Ta3Ti2V2C7 (R-3m)

The starting structure is that of TaC (Fm-3m), with 2/7 of the Ta replaced by Ti and 2/7 of the Ta replaced by V in one ordered arrangement.

Method
Structure relaxed by PBEsol in a DFT program. Relaxed separately: the machine-learned potential PET-MAD-S 1.6.

Computing times, on virtual CPUs of a shared Intel Xeon (Granite Rapids) server
Method | k-points | One run
PBEsol | 12×12×12 | 3.5 min on 2 CPUs
r2SCAN | 12×12×12 | 4.1 min on 2 CPUs
PET-MAD-S 1.6 | n/a | under 1 s on 1 CPU
One run is the wall time to compute the 14-atom cell from scratch, at fixed geometry with those k-points, plus any analysis of its bands, orbitals and charges, which differs between methods.

The density of states is a broadened average over interpolated bands, and can be 20% or more from the value at the Fermi level itself. The formation energy's elemental references include diamond-cubic C. The k-mesh alone can make changes of about 3% in the density of states, so its trend here is hardly resolved.

Structure
The crystal is trigonal (R-3m). Its primitive cell in extended XYZ format, in Å:
14
Lattice="0 0 3.0585 -0.2681 2.6351 1.5292 -17.1779 -2.6352 -1.5292" pbc="T T T"
C -11.219 -1.141 0
C -8.723 0 1.529
C -6.227 1.141 3.058
C -3.583 -0.365 0
C -1.372 0.748 1.529
C -16.074 -0.748 1.529
C -13.863 0.365 3.058
Ti -12.564 -0.391 1.529
Ti -4.882 0.391 1.529
V -2.626 1.508 3.058
V -14.82 -1.508 0
Ta -10.109 0.746 3.058
Ta -7.337 -0.746 0
Ta 0 0 0

Properties
Formation energy (eV/atom): PBEsol gives −0.710, PET-MAD-S 1.6 gives −0.792
Volume per atom (Å³): PBEsol gives 10.04, PET-MAD-S 1.6 gives 10.23
Bulk modulus (GPa): PET-MAD-S 1.6 gives 235
Density of states within 0.4 eV of E_F (states/eV per atom): PBEsol gives 0.35

It has no band gap in PBEsol, and the states at the Fermi level are mainly V d and Ta d.

Stability
At 0 K, PET-MAD-S 1.6 finds no imaginary vibration in a supercell of 56 atoms.